Relaxed structures: Ru2Ni

Films of Ru2Ni with (001) faces were cut to different thicknesses. Each has the bulk's composition, and bare surfaces. Indices refer to the conventional cell of the ordered crystal (Cmcm). On the hexagonal axes of the simpler crystal in which Ni and Ru aren't told apart, (001) is of the type {0001}. The in-plane lattice was held at the bulk's, and all atoms relaxed.

The (001) surface of Ru2Ni (Cmcm), 4.2 Å film, relaxed in r2SCAN:
6
Lattice="4.5522 0.0019 0 -2.2322 3.9147 0 0 0 15.0981" pbc="T T F"
Ni -1.859 3.26 6.509
Ru 2.695 0.651 6.564
Ru 0.388 1.929 6.564
Ru 1.932 1.988 8.534
Ru -0.375 3.266 8.534
Ni -0.373 0.655 8.589

The (001) surface of Ru2Ni (Cmcm), 4.2 Å film, relaxed in PBEsol:
6
Lattice="4.5334 -0.0004 0 -2.225 3.9021 0 0 0 15.0981" pbc="T T F"
Ni -1.854 3.252 6.51
Ru 2.682 0.647 6.566
Ru 0.386 1.923 6.566
Ru 1.923 1.978 8.532
Ru -0.373 3.254 8.532
Ni -0.371 0.65 8.588

The (001) surface of Ru2Ni (Cmcm), 6.3 Å film, relaxed in r2SCAN:
9
Lattice="4.5522 0.0019 0 -2.2322 3.9147 0 0 0 17.1962" pbc="T T F"
Ni -1.852 3.247 6.523
Ru 2.685 0.64 6.559
Ru 0.402 1.932 6.559
Ni -0.37 0.649 8.598
Ru 1.944 2.01 8.598
Ru -0.4 3.267 8.598
Ru 2.685 0.64 10.637
Ru 0.402 1.932 10.637
Ni -1.852 3.247 10.673

The (001) surface of Ru2Ni (Cmcm), 6.3 Å film, relaxed in PBEsol:
9
Lattice="4.5334 -0.0004 0 -2.225 3.9021 0 0 0 17.1962" pbc="T T F"
Ni -1.847 3.24 6.534
Ru 2.672 0.638 6.563
Ru 0.398 1.927 6.563
Ni -0.366 0.643 8.598
Ru 1.935 1.995 8.598
Ru -0.394 3.252 8.598
Ru 2.672 0.638 10.633
Ru 0.398 1.927 10.633
Ni -1.847 3.24 10.662

The (001) surface of Ru2Ni (Cmcm), 8.4 Å film, relaxed in r2SCAN:
12
Lattice="4.5522 0.0019 0 -2.2322 3.9147 0 0 0 19.2943" pbc="T T F"
Ni -1.836 3.22 6.503
Ru 2.707 0.602 6.558
Ru 0.424 1.893 6.558
Ni -0.361 0.633 8.618
Ru 1.947 2 8.585
Ru -0.392 3.26 8.585
Ru 2.712 0.657 10.71
Ru 0.373 1.917 10.71
Ni -1.871 3.282 10.676
Ru 1.896 2.023 12.737
Ru -0.387 3.315 12.737
Ni -0.396 0.695 12.791

The (001) surface of Ru2Ni (Cmcm), 8.4 Å film, relaxed in PBEsol:
12
Lattice="4.5334 -0.0004 0 -2.225 3.9021 0 0 0 19.2943" pbc="T T F"
Ni -1.832 3.213 6.514
Ru 2.694 0.601 6.566
Ru 0.419 1.89 6.566
Ni -0.359 0.629 8.622
Ru 1.936 1.988 8.59
Ru -0.388 3.248 8.59
Ru 2.696 0.654 10.705
Ru 0.373 1.914 10.705
Ni -1.866 3.273 10.672
Ru 1.889 2.012 12.729
Ru -0.385 3.3 12.729
Ni -0.393 0.689 12.78

The (001) surface of Ru2Ni (Cmcm), 10.5 Å film, relaxed in r2SCAN:
15
Lattice="4.5522 0.0019 0 -2.2322 3.9147 0 0 0 21.3924" pbc="T T F"
Ni -1.848 3.241 6.489
Ru 2.697 0.622 6.553
Ru 0.411 1.913 6.553
Ni -0.368 0.645 8.614
Ru 1.934 2.019 8.573
Ru -0.402 3.28 8.573
Ru 2.698 0.662 10.696
Ru 0.377 1.932 10.696
Ni -1.87 3.279 10.696
Ni -0.368 0.645 12.779
Ru 1.934 2.019 12.819
Ru -0.402 3.28 12.819
Ru 2.697 0.622 14.839
Ru 0.411 1.913 14.839
Ni -1.848 3.241 14.904

The (001) surface of Ru2Ni (Cmcm), 10.5 Å film, relaxed in PBEsol:
15
Lattice="4.5334 -0.0004 0 -2.225 3.9021 0 0 0 21.3924" pbc="T T F"
Ni -1.844 3.234 6.506
Ru 2.685 0.622 6.566
Ru 0.406 1.908 6.566
Ni -0.365 0.641 8.62
Ru 1.924 2.006 8.583
Ru -0.398 3.267 8.583
Ru 2.683 0.658 10.696
Ru 0.376 1.927 10.696
Ni -1.863 3.268 10.696
Ni -0.365 0.641 12.773
Ru 1.924 2.006 12.81
Ru -0.398 3.267 12.81
Ru 2.685 0.622 14.826
Ru 0.406 1.908 14.826
Ni -1.844 3.234 14.887
